Relaxed structures: HgSbP

In HgSbP, every Sb atom was replaced by As or Bi. Each began in the structure of HgSbP, and the atoms and the lattice relaxed within its symmetry.

HgSbP (P3m1), relaxed in LDA (ABINIT):
{"group": "P3m1", "cell": {"a": 3.811, "c": 5.304}, "sites": [["Hg", "1b", "1/3", "2/3", 0.992], ["P", "1a", 0, 0, 0.6677], ["Sb", "1c", "2/3", "1/3", 0.3877]]}

HgAsP (P3m1), relaxed in PBEsol (VASP) (doubtful):
{"group": "P3m1", "cell": {"a": 3.399, "c": 7.146}, "sites": [["As", "1c", "2/3", "1/3", 0.4292], ["Hg", "1b", "1/3", "2/3", 0.0033], ["P", "1a", 0, 0, 0.615]]}

HgBiP (P3m1), relaxed in LDA (ABINIT):
{"group": "P3m1", "cell": {"a": 3.932, "c": 5.31}, "sites": [["Bi", "1c", "2/3", "1/3", 0.3856], ["Hg", "1b", "1/3", "2/3", 0.9794], ["P", "1a", 0, 0, 0.6825]]}

HgBiP (P3m1), relaxed in r2SCAN (VASP):
{"group": "P3m1", "cell": {"a": 4.026, "c": 5.895}, "sites": [["Bi", "1c", "2/3", "1/3", 0.4075], ["Hg", "1b", "1/3", "2/3", 0.9897], ["P", "1a", 0, 0, 0.6503]]}

HgBiP (P3m1), held on the lattice of HgSbP, relaxed in PBEsol (VASP):
{"group": "P3m1", "cell": {"a": 3.835, "c": 5.451}, "sites": [["Bi", "1c", "2/3", "1/3", 0.386], ["Hg", "1b", "1/3", "2/3", 0.9799], ["P", "1a", 0, 0, 0.6816]]}

HgBiP (P3m1), held on the lattice of HgSbP, relaxed in LDA (ABINIT):
{"group": "P3m1", "cell": {"a": 3.811, "c": 5.303}, "sites": [["Bi", "1c", "2/3", "1/3", 0.3802], ["Hg", "1b", "1/3", "2/3", 0.979], ["P", "1a", 0, 0, 0.6883]]}
